Crystal record: In6AlGaAs2Sb6 (Cm)

In6AlGaAs2Sb6 was built from In3GaAsSb3 (R3m; itself made from InSb by substitution) by replacing 50% of the Ga by Al in an ordered pattern.

VASP relaxed the cell in PBEsol, with PBE PAW potentials (Al, Ga_d, As, In_d, Sb), a 450 eV cutoff, Gaussian smearing of 0.02 eV. A copy was also relaxed with the machine-learned potential PET-MAD-S 1.6.

Computing times, on virtual CPUs of a shared Intel Xeon server
Method | k-points | One run
PBEsol (VASP) | 6×3×6 | 3 min on 12 CPUs
r2SCAN (VASP) | 6×3×6 | 3.5 min on 16 CPUs
HSE06 (VASP) | 3×2×3 | 10 min on 16 CPUs
PET-MAD-S 1.6 | n/a | under 1 s on 1 CPU
One run is the wall time to compute the 16-atom cell from scratch, at fixed geometry with those k-points, plus any analysis of its bands, orbitals and charges, which differs between methods.

The crystal is monoclinic (Cm). Its primitive cell in fractional coordinates:
a, b, c = 4.474, 7.732, 14.835 Å; α, β, γ = 94.9°, 81.33°, 90°
Al 0.3763 0.8743 0.2473
Ga 0.8765 0.3745 0.247
As 0.0928 0.9692 0.8144
As 0.5926 0.4686 0.8148
In 0.0027 0.9995 0.9946
In 0.5025 0.4991 0.9951
In 0.6199 0.1265 0.7602
In 0.1195 0.6265 0.761
In 0.2518 0.25 0.4964
In 0.7517 0.7489 0.4967
Sb 0.7166 0.0945 0.5668
Sb 0.2162 0.5948 0.5677
Sb 0.8482 0.7159 0.3036
Sb 0.3483 0.2186 0.3034
Sb 0.4674 0.8446 0.0652
Sb 0.9671 0.3445 0.0658

Al has 4 Sb at 2.66 to 2.72 Å; Ga has 4 Sb at 2.65 to 2.70 Å.

Property | PBEsol | PET-MAD-S 1.6
Formation energy (eV/atom) | −0.092 | −0.254
Volume per atom (Å³) | 31.59 | 31.85
Bulk modulus (GPa) | n/a | 47

It has no band gap in PBEsol.

At 0 K, PET-MAD-S 1.6 finds no imaginary vibration in a supercell of 32 atoms.